Relaxed structures from a DFT study of interstitial W in Ga2O3 (R-3c)

They can include metastable forms and reference structures, such as a clean host or a free molecule. Learned potentials proposed many of the starting structures, and made any amorphous part.

A periodic cell (Ga32O48W, charge +4), relaxed in r2SCAN:
81
Lattice="-4.9855 -8.6352 0 -9.971 0 0 -4.9855 -2.8784 -8.9624" pbc="T T T"
Ga -14.955 -8.658 -8.593
Ga -9.957 -8.629 -8.589
Ga -12.478 -4.315 -8.591
O -13.935 -10.112 -7.768
O -8.964 -10.049 -7.829
O -16.679 -8.809 -7.83
O -11.717 -8.786 -7.814
O -14.213 -7.054 -7.814
O -9.206 -7.015 -7.763
O -11.462 -5.761 -7.813
O -14.25 -4.471 -7.767
O -11.749 -2.744 -7.829
O -6.641 -5.667 -7.741
O -9.062 -4.375 -7.739
O -6.735 -2.919 -7.743
Ga -7.464 -7.298 -7.05
Ga -12.465 -7.201 -6.965
Ga -10.06 -2.846 -7.045
Ga -4.912 -2.827 -7.045
Ga -7.48 -4.322 -6.541
Ga -17.451 -10.079 -6.417
Ga -12.458 -10.006 -6.345
Ga -14.895 -5.803 -6.346
Ga -10.038 -5.792 -6.343
O -15.694 -10.191 -5.61
O -10.69 -10.223 -5.643
O -13.224 -8.486 -5.563
O -8.258 -8.499 -5.612
O -15.969 -7.223 -5.644
O -10.974 -7.216 -5.561
O -13.194 -5.904 -5.562
O -10.734 -4.154 -5.643
O -13.442 -2.907 -5.609
O -8.259 -5.752 -5.454
O -5.849 -4.282 -5.471
O -8.332 -2.927 -5.463
Ga -14.938 -8.613 -4.755
Ga -10.001 -8.636 -4.756
Ga -12.453 -4.35 -4.757
Ga -7.501 -7.339 -4.221
Ga -10.084 -2.789 -4.22
Ga -4.852 -2.831 -4.221
Ga -12.465 -7.2 -4.126
W -7.479 -4.32 -3.938
O -6.465 -8.674 -3.382
O -9.205 -7.295 -3.352
O -6.59 -5.858 -3.385
O -9.254 -4.311 -3.382
O -4.038 -4.329 -3.353
O -11.757 -3.021 -3.382
O -6.587 -2.786 -3.387
O -9.194 -1.334 -3.35
O -4.217 -1.265 -3.383
O -11.472 -8.626 -3.322
O -14.194 -7.345 -3.319
O -11.726 -5.625 -3.322
Ga -2.495 -1.442 -2.654
Ga -10.047 -5.824 -2.433
Ga -4.892 -5.795 -2.432
Ga -7.497 -1.346 -2.433
Ga -14.963 -8.637 -1.936
Ga -9.972 -8.645 -1.938
Ga -12.46 -4.318 -1.938
Ga -7.477 -4.324 -1.456
O -8.204 -8.727 -1.17
O -3.306 -2.751 -1.168
O -10.93 -1.494 -1.169
O -13.246 -8.77 -1.07
O -10.717 -7.096 -1.072
O -13.43 -5.739 -1.068
O -5.746 -7.107 -1.043
O -8.515 -5.79 -1.035
O -5.688 -4.488 -1.034
O -10.755 -4.433 -1.045
O -8.231 -2.693 -1.035
O -5.935 -1.43 -1.044
Ga -12.465 -7.202 -0.298
Ga -7.485 -7.2 -0.254
Ga -9.966 -2.88 -0.254
Ga -4.987 -2.89 -0.253
Ga -2.494 -1.445 -0.048

A periodic cell (Ga32O48W, charge +4, atomic moments summing to 1.9 μB), relaxed in r2SCAN:
81
Lattice="-4.9855 -8.6352 0 -9.971 0 0 -4.9855 -2.8784 -8.9624" pbc="T T T"
Ga -14.967 -8.649 -8.586
Ga -9.954 -8.637 -8.585
Ga -12.473 -4.31 -8.584
O -13.94 -10.095 -7.78
O -8.968 -10.047 -7.786
O -16.684 -8.802 -7.792
O -11.713 -8.788 -7.795
O -14.218 -7.053 -7.797
O -9.214 -7.023 -7.758
O -11.463 -5.758 -7.799
O -6.647 -5.685 -7.772
O -14.239 -4.475 -7.766
O -9.079 -4.36 -7.777
O -6.712 -2.911 -7.777
O -11.748 -2.743 -7.788
Ga -7.476 -7.286 -7.006
Ga -12.466 -7.201 -6.955
Ga -10.045 -2.836 -7.012
Ga -4.914 -2.84 -7.015
Ga -7.481 -4.305 -6.676
Ga -17.458 -10.078 -6.376
Ga -12.461 -9.987 -6.357
Ga -14.887 -5.815 -6.353
Ga -10.05 -5.797 -6.358
O -10.727 -10.259 -5.58
O -15.697 -10.205 -5.576
O -13.232 -8.477 -5.558
O -8.245 -8.486 -5.562
O -15.974 -7.194 -5.592
O -10.971 -7.224 -5.554
O -13.188 -5.902 -5.556
O -10.709 -4.169 -5.597
O -13.472 -2.905 -5.571
O -8.253 -5.749 -5.505
O -5.864 -4.314 -5.51
O -8.353 -2.902 -5.537
Ga -14.944 -8.612 -4.743
Ga -9.997 -8.641 -4.742
Ga -12.458 -4.345 -4.746
W -7.508 -4.314 -4.182
Ga -10.073 -2.805 -4.164
Ga -7.487 -7.295 -4.132
Ga -12.463 -7.199 -4.112
Ga -4.907 -2.846 -4.148
O -6.453 -8.673 -3.363
O -11.766 -3.031 -3.371
O -4.238 -1.264 -3.363
O -11.477 -8.637 -3.312
O -14.195 -7.346 -3.31
O -9.223 -7.283 -3.339
O -11.716 -5.62 -3.312
O -4.043 -4.344 -3.347
O -9.181 -1.328 -3.345
O -6.696 -5.814 -3.188
O -9.164 -4.231 -3.221
O -6.597 -2.944 -3.156
Ga -2.501 -1.442 -2.69
Ga -10.031 -5.793 -2.427
Ga -4.928 -5.798 -2.444
Ga -7.487 -1.371 -2.43
Ga -14.947 -8.636 -1.918
Ga -9.986 -8.629 -1.919
Ga -12.471 -4.337 -1.923
Ga -7.453 -4.324 -1.489
O -8.203 -8.714 -1.185
O -3.319 -2.757 -1.184
O -10.916 -1.506 -1.183
O -13.231 -8.78 -1.053
O -10.719 -7.076 -1.057
O -13.446 -5.754 -1.06
O -5.732 -7.12 -1.01
O -8.496 -5.764 -1.033
O -5.697 -4.484 -1.016
O -10.77 -4.439 -1.021
O -8.225 -2.723 -1.029
O -5.937 -1.413 -1.014
Ga -12.465 -7.201 -0.265
Ga -7.481 -7.195 -0.255
Ga -9.965 -2.887 -0.25
Ga -4.989 -2.882 -0.248
Ga -2.491 -1.448 -0.106

A periodic cell (Ga32O48W, charge +2, atomic moments summing to 1.9 μB), relaxed in r2SCAN:
81
Lattice="-4.9855 -8.6352 0 -9.971 0 0 -4.9855 -2.8784 -8.9624" pbc="T T T"
Ga -9.988 -8.654 -8.684
Ga -12.489 -4.305 -8.684
Ga -7.473 -4.314 -8.682
Ga -14.967 -8.634 -8.429
O -9.002 -10.076 -7.85
O -9.182 -7.069 -7.91
O -11.521 -5.796 -7.91
O -14.212 -4.445 -7.85
O -9.246 -4.404 -7.908
O -13.958 -10.075 -7.818
O -16.718 -8.791 -7.816
O -11.697 -8.747 -7.808
O -14.228 -7.038 -7.816
O -6.534 -5.748 -7.809
O -11.717 -2.775 -7.807
O -6.734 -2.748 -7.85
Ga -12.5 -7.198 -7.01
Ga -7.477 -7.219 -7.011
Ga -9.972 -2.856 -7.01
Ga -4.997 -2.878 -7.036
Ga -9.983 -5.756 -6.808
Ga -17.466 -10.094 -6.427
Ga -12.457 -10.072 -6.428
Ga -14.981 -5.743 -6.429
O -15.719 -10.2 -5.609
O -10.743 -10.237 -5.607
O -13.241 -8.51 -5.609
O -8.224 -8.512 -5.639
O -15.944 -7.204 -5.608
O -13.244 -5.907 -5.64
O -8.221 -5.84 -5.554
O -5.724 -4.18 -5.605
O -13.48 -2.86 -5.605
O -8.478 -2.859 -5.639
O -10.934 -7.244 -5.547
O -10.795 -4.195 -5.549
Ga -9.933 -8.744 -4.793
Ga -14.968 -8.636 -4.778
Ga -12.595 -4.308 -4.793
Ga -7.419 -4.223 -4.792
W -9.982 -5.759 -4.357
Ga -12.564 -7.279 -4.178
Ga -7.373 -7.233 -4.178
Ga -4.997 -2.879 -4.182
Ga -10.007 -2.761 -4.178
O -6.48 -8.677 -3.362
O -9.13 -7.444 -3.444
O -14.261 -7.33 -3.362
O -11.87 -5.649 -3.444
O -4.045 -4.306 -3.353
O -8.946 -4.178 -3.447
O -6.708 -2.987 -3.352
O -9.207 -1.262 -3.36
O -4.237 -1.34 -3.352
O -11.483 -8.634 -3.349
O -6.742 -5.618 -3.35
O -11.721 -3.019 -3.35
Ga -5.004 -5.764 -2.537
Ga -7.492 -1.43 -2.536
Ga -2.495 -1.445 -2.537
Ga -9.976 -8.666 -1.963
Ga -9.985 -5.765 -2.037
Ga -12.5 -4.311 -1.963
Ga -7.472 -4.301 -1.964
Ga -14.97 -8.637 -1.93
O -13.229 -8.767 -1.115
O -8.244 -8.756 -1.137
O -5.759 -7.068 -1.117
O -13.446 -5.768 -1.135
O -5.748 -4.471 -1.141
O -8.261 -2.758 -1.137
O -3.248 -2.738 -1.139
O -10.965 -1.445 -1.115
O -5.998 -1.438 -1.137
O -10.718 -7.147 -1.01
O -8.419 -5.702 -1.009
O -10.814 -4.436 -1.008
Ga -4.999 -2.883 -0.486
Ga -12.5 -7.207 -0.274
Ga -7.472 -7.216 -0.277
Ga -9.979 -2.855 -0.277

A periodic cell (Ga32O48W, charge +6), relaxed in r2SCAN:
81
Lattice="-4.9855 -8.6352 0 -9.971 0 0 -4.9855 -2.8784 -8.9624" pbc="T T T"
Ga -14.962 -8.701 -8.609
Ga -9.933 -8.62 -8.612
Ga -12.52 -4.307 -8.609
O -11.748 -8.682 -7.897
O -14.115 -7.095 -7.891
O -11.553 -5.846 -7.895
O -13.921 -10.142 -7.771
O -8.966 -10.034 -7.83
O -16.67 -8.831 -7.828
O -9.208 -6.999 -7.771
O -6.636 -5.699 -7.795
O -14.286 -4.487 -7.769
O -9.093 -4.385 -7.793
O -6.729 -2.907 -7.794
O -11.778 -2.762 -7.827
Ga -7.456 -7.316 -7.079
Ga -10.085 -2.869 -7.079
Ga -4.919 -2.812 -7.082
Ga -12.47 -7.212 -6.78
Ga -7.481 -4.333 -6.685
Ga -17.457 -10.089 -6.412
Ga -12.48 -10.035 -6.381
Ga -14.909 -5.792 -6.381
Ga -10.022 -5.811 -6.381
O -15.679 -10.218 -5.628
O -10.729 -10.248 -5.647
O -8.264 -8.486 -5.627
O -15.973 -7.199 -5.645
O -10.712 -4.187 -5.646
O -13.472 -2.928 -5.627
O -13.215 -8.524 -5.54
O -10.966 -7.201 -5.538
O -13.232 -5.915 -5.539
O -8.243 -5.674 -5.469
O -5.945 -4.316 -5.47
O -8.27 -3.007 -5.471
Ga -10.014 -8.651 -4.765
Ga -14.948 -8.617 -4.766
Ga -12.453 -4.361 -4.768
Ga -7.518 -7.35 -4.224
Ga -10.088 -2.791 -4.224
Ga -4.857 -2.849 -4.225
W -7.489 -4.332 -4.067
Ga -12.471 -7.21 -4.029
O -6.465 -8.672 -3.412
O -9.212 -7.29 -3.369
O -4.057 -4.347 -3.372
O -11.756 -3.045 -3.413
O -9.188 -1.352 -3.37
O -4.24 -1.275 -3.412
O -11.488 -8.675 -3.319
O -14.231 -7.329 -3.32
O -6.729 -5.774 -3.289
O -11.695 -5.623 -3.32
O -9.114 -4.26 -3.285
O -6.616 -2.953 -3.29
Ga -2.502 -1.454 -2.72
Ga -10.008 -5.823 -2.416
Ga -4.931 -5.769 -2.419
Ga -7.52 -1.401 -2.416
Ga -14.965 -8.623 -1.951
Ga -12.45 -4.347 -1.951
Ga -10.003 -8.66 -1.95
O -8.225 -8.745 -1.221
O -3.299 -2.768 -1.222
O -10.939 -1.486 -1.219
O -13.26 -8.786 -1.073
O -10.716 -7.106 -1.074
O -5.752 -7.097 -1.057
O -8.486 -5.792 -1.054
O -13.441 -5.742 -1.074
O -10.747 -4.452 -1.057
O -5.72 -4.467 -1.059
O -8.253 -2.736 -1.055
O -5.96 -1.447 -1.056
Ga -7.484 -4.331 -0.501
Ga -12.471 -7.211 -0.307
Ga -7.492 -7.246 -0.312
Ga -10.008 -2.866 -0.31
Ga -4.959 -2.88 -0.312
Ga -2.504 -1.455 -0.126

A periodic cell (Ga32O48W, charge +3, atomic moments summing to 1 μB), relaxed in r2SCAN:
81
Lattice="-4.9855 -8.6352 0 -9.971 0 0 -4.9855 -2.8784 -8.9624" pbc="T T T"
Ga -9.969 -8.658 -8.692
Ga -12.479 -4.306 -8.69
Ga -7.463 -4.308 -8.69
Ga -14.957 -8.635 -8.37
O -8.982 -10.078 -7.851
O -9.169 -7.068 -7.925
O -11.51 -5.799 -7.927
O -14.203 -4.447 -7.852
O -9.238 -4.408 -7.924
O -6.721 -2.744 -7.856
O -13.93 -10.07 -7.817
O -16.71 -8.806 -7.81
O -11.666 -8.738 -7.794
O -14.23 -7.028 -7.806
O -6.541 -5.736 -7.791
O -11.699 -2.794 -7.793
Ga -12.494 -7.189 -7.044
Ga -7.473 -7.227 -7.046
Ga -9.941 -2.858 -7.044
Ga -4.984 -2.879 -7.046
Ga -9.978 -5.763 -6.812
Ga -17.454 -10.098 -6.429
Ga -12.436 -10.07 -6.433
Ga -14.974 -5.735 -6.427
O -15.702 -10.221 -5.618
O -10.727 -10.243 -5.61
O -13.227 -8.498 -5.627
O -8.207 -8.493 -5.638
O -15.961 -7.191 -5.617
O -10.85 -7.178 -5.55
O -13.222 -5.909 -5.64
O -5.716 -4.178 -5.603
O -13.462 -2.863 -5.607
O -8.472 -2.85 -5.643
O -8.35 -5.784 -5.538
O -10.727 -4.31 -5.538
Ga -9.921 -8.756 -4.81
Ga -14.966 -8.635 -4.79
Ga -12.578 -4.308 -4.806
Ga -7.411 -4.208 -4.799
W -9.979 -5.769 -4.262
Ga -12.584 -7.296 -4.203
Ga -7.355 -7.252 -4.186
Ga -4.978 -2.884 -4.18
Ga -9.981 -2.738 -4.184
O -9.147 -7.418 -3.467
O -8.959 -4.181 -3.463
O -6.474 -8.69 -3.373
O -11.467 -8.626 -3.377
O -14.264 -7.327 -3.377
O -11.812 -5.698 -3.448
O -6.752 -5.622 -3.377
O -4.01 -4.323 -3.363
O -11.7 -3.049 -3.378
O -6.7 -2.992 -3.357
O -4.225 -1.329 -3.358
O -9.189 -1.248 -3.37
Ga -5.001 -5.765 -2.545
Ga -2.481 -1.46 -2.542
Ga -7.476 -1.424 -2.543
Ga -7.443 -4.291 -1.959
Ga -9.97 -8.675 -1.95
Ga -14.957 -8.637 -1.932
Ga -9.949 -5.737 -1.942
Ga -12.495 -4.31 -1.949
O -5.721 -4.472 -1.158
O -3.237 -2.731 -1.153
O -5.993 -1.444 -1.15
O -13.213 -8.768 -1.123
O -8.231 -8.745 -1.149
O -5.744 -7.066 -1.126
O -13.426 -5.777 -1.147
O -8.257 -2.759 -1.148
O -10.956 -1.447 -1.126
O -10.696 -7.159 -0.992
O -8.372 -5.677 -0.977
O -10.825 -4.42 -0.977
Ga -4.985 -2.882 -0.489
Ga -12.486 -7.213 -0.279
Ga -7.449 -7.215 -0.279
Ga -9.969 -2.844 -0.274

A periodic cell (Ga32O48W, charge +3, atomic moments summing to 2.9 μB), relaxed in r2SCAN:
81
Lattice="-4.9855 -8.6352 0 -9.971 0 0 -4.9855 -2.8784 -8.9624" pbc="T T T"
Ga -9.974 -8.662 -8.694
Ga -12.483 -4.303 -8.692
Ga -7.453 -4.308 -8.693
Ga -14.957 -8.635 -8.4
O -9.145 -7.074 -7.963
O -11.525 -5.814 -7.963
O -9.24 -4.379 -7.961
O -13.946 -10.08 -7.793
O -8.99 -10.068 -7.837
O -16.712 -8.789 -7.791
O -11.681 -8.758 -7.814
O -14.211 -7.038 -7.791
O -6.514 -5.739 -7.815
O -14.192 -4.451 -7.836
O -11.716 -2.772 -7.813
O -6.729 -2.752 -7.837
Ga -12.474 -7.21 -7.021
Ga -7.462 -7.201 -7.02
Ga -9.976 -2.861 -7.018
Ga -4.984 -2.88 -7.038
Ga -9.97 -5.754 -6.921
Ga -17.463 -10.072 -6.415
Ga -12.46 -10.091 -6.418
Ga -14.946 -5.749 -6.416
O -10.747 -10.252 -5.601
O -15.71 -10.216 -5.601
O -13.212 -8.504 -5.602
O -8.232 -8.475 -5.584
O -15.946 -7.194 -5.6
O -10.863 -7.221 -5.629
O -13.19 -5.91 -5.586
O -8.257 -5.804 -5.63
O -10.791 -4.255 -5.629
O -5.694 -4.188 -5.598
O -8.49 -2.894 -5.583
O -13.471 -2.841 -5.599
Ga -9.958 -8.752 -4.802
Ga -14.955 -8.636 -4.785
Ga -12.567 -4.276 -4.799
Ga -7.388 -4.251 -4.799
W -9.97 -5.757 -4.46
Ga -12.562 -7.264 -4.161
Ga -7.37 -7.25 -4.16
Ga -4.984 -2.88 -4.179
Ga -9.977 -2.759 -4.158
O -6.467 -8.683 -3.363
O -11.452 -8.617 -3.384
O -14.254 -7.327 -3.364
O -6.755 -5.61 -3.382
O -4 -4.323 -3.362
O -11.704 -3.045 -3.382
O -6.725 -3.009 -3.361
O -9.189 -1.259 -3.362
O -4.228 -1.305 -3.361
O -9.141 -7.288 -3.338
O -11.712 -5.707 -3.338
O -9.058 -4.274 -3.338
Ga -5.001 -5.765 -2.546
Ga -2.477 -1.451 -2.545
Ga -7.476 -1.423 -2.546
Ga -9.971 -5.761 -2.024
Ga -9.96 -8.658 -1.945
Ga -14.956 -8.637 -1.923
Ga -12.485 -4.318 -1.942
Ga -7.466 -4.3 -1.942
O -5.731 -4.477 -1.172
O -3.23 -2.73 -1.171
O -5.994 -1.436 -1.171
O -13.211 -8.764 -1.125
O -8.223 -8.746 -1.147
O -5.75 -7.065 -1.126
O -13.43 -5.779 -1.145
O -8.259 -2.755 -1.145
O -10.95 -1.45 -1.124
O -10.701 -7.141 -1.001
O -8.412 -5.7 -0.999
O -10.8 -4.44 -0.998
Ga -4.984 -2.881 -0.552
Ga -12.489 -7.209 -0.268
Ga -7.457 -7.214 -0.269
Ga -9.967 -2.853 -0.268

A periodic cell (Ga32O48W, charge +5, atomic moments summing to 0.9 μB), relaxed in r2SCAN:
81
Lattice="-4.9855 -8.6352 0 -9.971 0 0 -4.9855 -2.8784 -8.9624" pbc="T T T"
Ga -14.974 -8.694 -8.617
Ga -9.933 -8.633 -8.617
Ga -12.507 -4.3 -8.616
O -11.752 -8.684 -7.908
O -14.116 -7.09 -7.907
O -11.549 -5.845 -7.904
O -13.933 -10.129 -7.785
O -8.968 -10.049 -7.831
O -16.683 -8.819 -7.831
O -9.212 -7.013 -7.781
O -6.635 -5.683 -7.773
O -14.272 -4.481 -7.781
O -9.084 -4.391 -7.773
O -6.741 -2.913 -7.772
O -11.764 -2.755 -7.828
Ga -7.461 -7.299 -7.058
Ga -10.07 -2.867 -7.06
Ga -4.928 -2.821 -7.061
Ga -12.474 -7.209 -6.804
Ga -7.492 -4.328 -6.61
Ga -17.46 -10.088 -6.414
Ga -12.489 -10.031 -6.376
Ga -14.911 -5.78 -6.377
Ga -10.019 -5.818 -6.376
O -10.728 -10.223 -5.664
O -15.951 -7.212 -5.664
O -10.732 -4.196 -5.663
O -15.691 -10.215 -5.623
O -8.259 -8.495 -5.62
O -13.47 -2.92 -5.62
O -13.221 -8.512 -5.548
O -10.972 -7.209 -5.546
O -13.227 -5.912 -5.548
O -8.255 -5.754 -5.48
O -5.889 -4.296 -5.478
O -8.329 -2.946 -5.483
Ga -10.008 -8.652 -4.762
Ga -14.951 -8.619 -4.764
Ga -12.456 -4.357 -4.766
Ga -7.512 -7.336 -4.218
Ga -4.871 -2.851 -4.217
Ga -10.077 -2.797 -4.224
Ga -12.472 -7.212 -4.042
W -7.494 -4.335 -4.04
O -6.467 -8.675 -3.406
O -9.219 -7.304 -3.36
O -4.041 -4.347 -3.364
O -11.754 -3.04 -3.409
O -9.193 -1.341 -3.361
O -4.234 -1.277 -3.404
O -11.486 -8.669 -3.321
O -14.224 -7.335 -3.32
O -6.694 -5.829 -3.303
O -11.702 -5.628 -3.323
O -9.175 -4.267 -3.315
O -6.577 -2.906 -3.303
Ga -2.5 -1.453 -2.704
Ga -10.005 -5.81 -2.435
Ga -4.952 -5.773 -2.438
Ga -7.5 -1.423 -2.44
Ga -14.955 -8.632 -1.95
Ga -12.458 -4.348 -1.953
Ga -9.999 -8.653 -1.95
O -8.225 -8.751 -1.205
O -3.291 -2.765 -1.205
O -10.942 -1.483 -1.204
O -13.244 -8.79 -1.081
O -10.72 -7.096 -1.08
O -13.448 -5.752 -1.082
O -8.491 -5.798 -1.067
O -5.711 -4.471 -1.065
O -8.254 -2.731 -1.066
O -5.748 -7.116 -1.04
O -10.759 -4.447 -1.049
O -5.947 -1.438 -1.041
Ga -7.484 -4.333 -0.568
Ga -12.471 -7.212 -0.307
Ga -7.495 -7.247 -0.306
Ga -10.005 -2.865 -0.305
Ga -4.957 -2.883 -0.306
Ga -2.501 -1.454 -0.086

A periodic cell (Ga32O48W, charge +3, atomic moments summing to 1 μB), relaxed in r2SCAN:
81
Lattice="-4.9855 -8.6352 0 -9.971 0 0 -4.9855 -2.8784 -8.9624" pbc="T T T"
Ga -14.963 -8.645 -8.595
Ga -9.961 -8.641 -8.595
Ga -12.469 -4.313 -8.603
O -13.946 -10.097 -7.774
O -8.963 -10.062 -7.824
O -16.689 -8.803 -7.821
O -11.72 -8.786 -7.81
O -14.211 -7.044 -7.813
O -9.211 -7.031 -7.773
O -11.456 -5.758 -7.812
O -14.233 -4.466 -7.777
O -11.739 -2.742 -7.822
O -6.641 -5.666 -7.742
O -9.061 -4.371 -7.741
O -6.731 -2.918 -7.746
Ga -7.471 -7.278 -7.03
Ga -12.463 -7.197 -6.973
Ga -10.041 -2.846 -7.025
Ga -4.922 -2.84 -7.023
Ga -7.479 -4.318 -6.539
Ga -17.449 -10.082 -6.411
Ga -14.899 -5.799 -6.354
Ga -12.452 -10.004 -6.347
Ga -10.032 -5.79 -6.346
O -10.681 -10.199 -5.656
O -15.949 -7.236 -5.657
O -15.696 -10.209 -5.596
O -13.222 -8.48 -5.567
O -8.251 -8.502 -5.604
O -10.975 -7.213 -5.566
O -13.194 -5.9 -5.566
O -10.741 -4.161 -5.645
O -13.446 -2.899 -5.592
O -8.264 -5.786 -5.488
O -5.816 -4.264 -5.502
O -8.338 -2.898 -5.494
Ga -14.937 -8.624 -4.755
Ga -10 -8.631 -4.752
Ga -12.455 -4.346 -4.751
Ga -7.492 -7.339 -4.212
Ga -10.063 -2.822 -4.195
Ga -4.875 -2.829 -4.193
Ga -12.469 -7.196 -4.128
W -7.474 -4.33 -3.983
O -6.459 -8.69 -3.383
O -6.597 -5.919 -3.368
O -11.762 -3.027 -3.377
O -6.57 -2.727 -3.402
O -4.209 -1.252 -3.38
O -11.467 -8.605 -3.32
O -14.194 -7.351 -3.321
O -9.208 -7.301 -3.347
O -11.739 -5.627 -3.316
O -9.293 -4.312 -3.326
O -4.038 -4.332 -3.346
O -9.201 -1.331 -3.349
Ga -2.493 -1.446 -2.659
Ga -7.486 -1.362 -2.465
Ga -10.043 -5.809 -2.441
Ga -4.927 -5.795 -2.449
Ga -14.956 -8.641 -1.936
Ga -9.974 -8.638 -1.937
Ga -12.47 -4.328 -1.933
Ga -7.475 -4.315 -1.525
O -8.205 -8.727 -1.166
O -3.306 -2.751 -1.165
O -10.929 -1.495 -1.166
O -13.23 -8.772 -1.084
O -10.721 -7.084 -1.075
O -13.445 -5.753 -1.076
O -5.747 -7.126 -1.024
O -8.516 -5.779 -1.02
O -5.693 -4.496 -1.022
O -10.78 -4.431 -1.015
O -8.223 -2.69 -1.026
O -5.923 -1.423 -1.032
Ga -12.466 -7.202 -0.293
Ga -7.492 -7.195 -0.252
Ga -9.958 -2.88 -0.258
Ga -4.989 -2.896 -0.254
Ga -2.492 -1.443 -0.039

A periodic cell (Ga76O114W, charge +4), relaxed in r2SCAN:
191
Lattice="7.4783 10.0743 4.4812 12.4638 -1.4392 -4.4812 -4.9855 11.5135 -4.4812" pbc="T T T"
O 8.241 8.492 -7.822
O 5.754 10.218 -7.838
O 8.48 11.458 -7.842
Ga 7.485 10.054 -6.99
Ga 7.449 7.21 -6.426
Ga 4.993 11.482 -6.411
Ga 9.984 11.499 -6.415
O 9.199 4.5 -5.647
O 6.5 5.767 -5.595
O 4.225 7.056 -5.569
O 9.241 7.091 -5.624
O 1.721 8.721 -5.56
O 6.725 8.765 -5.585
O 11.706 8.78 -5.579
O 3.997 10.06 -5.601
O 8.991 10.082 -5.583
O 1.725 11.363 -5.589
O 6.727 11.369 -5.596
O 11.718 11.387 -5.593
O 4.221 13.048 -5.579
O 9.233 13.079 -5.589
O 11.516 14.401 -5.579
O 11.627 5.721 -5.48
O 6.462 14.336 -5.547
O 9.28 15.698 -5.549
Ga 7.45 4.314 -4.773
Ga 4.99 8.633 -4.773
Ga -0.026 8.695 -4.795
Ga 2.478 12.936 -4.768
Ga 7.499 12.899 -4.757
Ga 12.486 12.946 -4.767
Ga 10.01 17.312 -4.759
Ga 9.977 8.677 -4.749
Ga 12.453 1.262 -4.23
Ga 4.991 5.76 -4.173
Ga 9.823 5.856 -4.225
Ga -2.499 10.076 -4.174
Ga 2.497 10.084 -4.191
Ga 7.481 10.062 -4.166
Ga 12.47 10.091 -4.181
Ga 12.473 18.719 -4.168
Ga 4.964 14.359 -4.135
Ga 10.01 14.391 -4.136
W 12.463 4.316 -3.959
O 10.744 1.331 -3.359
O 13.348 2.774 -3.418
O 8.21 3.006 -3.362
O 5.949 4.313 -3.35
O 10.686 4.325 -3.414
O 8.175 5.636 -3.358
O 13.359 5.852 -3.417
O 10.737 7.302 -3.357
O 8.464 8.618 -3.354
O 3.497 8.663 -3.374
O 13.455 8.655 -3.363
O 0.756 9.899 -3.35
O -1.725 11.629 -3.351
O 3.247 11.639 -3.356
O 13.227 11.651 -3.359
O 0.985 12.938 -3.359
O -1.724 14.24 -3.363
O 8.236 14.259 -3.388
O 13.224 14.262 -3.355
O 5.736 15.961 -3.389
O 15.678 15.969 -3.373
O 8.461 17.274 -3.389
O 13.441 17.28 -3.351
O 8.46 0.011 -3.344
O 3.21 5.601 -3.329
O 0.761 7.148 -3.265
O 5.725 7.326 -3.341
O -1.472 8.614 -3.328
O 5.752 9.942 -3.35
O 10.736 9.937 -3.345
O 8.243 11.639 -3.342
O 5.968 12.932 -3.339
O 10.959 12.949 -3.338
O 3.241 14.257 -3.337
O 10.743 15.973 -3.34
O 10.726 18.588 -3.342
Ga 7.476 15.832 -2.666
Ga -2.579 7.249 -2.582
Ga 2.582 7.244 -2.587
Ga 9.881 2.803 -2.455
Ga 15.066 2.836 -2.456
Ga 4.989 2.871 -2.532
Ga 7.454 7.2 -2.508
Ga 12.445 7.309 -2.457
Ga 0.005 11.518 -2.534
Ga 4.98 11.498 -2.527
Ga 9.983 11.507 -2.525
Ga 14.947 11.512 -2.532
Ga 2.482 15.824 -2.524
Ga 12.478 15.834 -2.528
Ga 9.971 20.159 -2.524
Ga -0.002 5.757 -2.078
Ga 7.474 12.927 -1.952
Ga 4.966 17.288 -1.951
Ga 9.995 17.278 -1.952
Ga 4.979 0.008 -1.944
Ga 2.545 4.259 -1.9
Ga 7.458 4.313 -1.934
Ga 9.942 8.646 -1.926
Ga 0.024 8.71 -1.898
Ga 5.011 8.654 -1.942
Ga 14.961 8.65 -1.934
Ga 2.488 12.94 -1.948
Ga 17.37 12.934 -1.899
Ga 12.475 12.954 -1.947
Ga 0.025 17.292 -1.928
Ga 12.463 4.317 -1.47
O 1.475 2.836 -1.169
O 1.792 8.492 -1.168
O 6.668 14.516 -1.176
O 9.021 15.787 -1.175
O 6.744 17.19 -1.176
O 4.225 1.576 -1.126
O 6.496 2.866 -1.11
O 4.243 4.179 -1.097
O 9.202 4.173 -1.107
O 6.727 5.881 -1.1
O 11.677 5.944 -1.067
O 16.705 5.898 -1.116
O 4.013 7.16 -1.146
O 8.975 7.2 -1.114
O 13.97 7.211 -1.108
O 6.72 8.502 -1.104
O 11.685 8.529 -1.098
O 16.687 8.503 -1.102
O 4.237 10.197 -1.113
O 9.208 10.219 -1.12
O 14.192 10.209 -1.111
O 1.507 11.504 -1.128
O 6.491 11.522 -1.088
O 11.474 11.533 -1.108
O 16.454 11.504 -1.097
O 4.216 12.794 -1.108
O 14.21 12.823 -1.127
O 9.187 12.858 -1.079
O 1.76 14.519 -1.108
O 11.738 14.525 -1.108
O 4.05 15.84 -1.079
O 1.754 17.141 -1.119
O 4.239 18.841 -1.089
O 6.478 20.174 -1.108
O -0.799 4.332 -0.998
O 1.633 5.779 -1.002
Ga 2.51 1.414 -0.293
Ga 5.016 5.728 -0.268
Ga 9.914 5.767 -0.277
Ga 2.503 10.1 -0.292
Ga 7.474 10.071 -0.294
Ga 12.46 10.096 -0.284
Ga 17.409 10.06 -0.268
Ga 4.946 14.34 -0.315
Ga 10.034 14.385 -0.312
Ga 2.491 18.718 -0.292
Ga 7.477 15.831 -0.053
Ga 4.997 2.86 0.303
Ga 7.467 7.198 0.316
Ga 12.446 7.232 0.346
Ga 2.652 7.274 0.251
Ga 4.986 11.509 0.309
Ga 9.98 11.506 0.29
Ga 14.936 11.509 0.303
Ga 2.482 15.831 0.291
O 5.73 4.441 1.137
O 3.446 5.759 1.122
O 8.452 5.751 1.14
O 5.724 7.069 1.125
O 10.708 7.075 1.142
O 3.286 8.81 1.121
O 8.227 8.758 1.129
O 13.22 8.773 1.145
O 5.976 10.089 1.139
O 10.95 10.078 1.126
O 8.247 11.35 1.106
O 3.254 11.4 1.131
O 13.207 11.386 1.124
O 10.689 13.105 1.131
O 3.511 14.413 1.13
O 5.74 13.129 1.153
O 8.302 14.476 1.216
O 5.892 15.795 1.217
Ga 7.478 12.851 1.894
Ga 9.959 8.648 1.951
Ga 5.003 8.654 1.969
Ga 7.482 10.043 2.536
O 6.688 11.654 3.335
O 6.497 8.64 3.375
O 9.205 9.941 3.366
